Relaxed structures: RuPtCoAl3

In RuPtCoAl3, a fraction x of the Ru atoms was replaced by Rh. Every composition used one cell of 12 atoms with 2 of these sites, and the atoms and the lattice relaxed.

RhPtCoAl3 (P4mm), spin-polarized, relaxed in PBEsol (VASP):
{"group": "P4mm", "cell": {"a": 2.974, "c": 8.784}, "sites": [["Al", "1a", 0, 0, 0.0065], ["Al", "1a", 0, 0, 0.3449], ["Al", "1a", 0, 0, 0.6488], ["Co", "1b", 0.5, 0.5, 0.4995], ["Pt", "1b", 0.5, 0.5, 0.8289], ["Rh", "1b", 0.5, 0.5, 0.1714]]}
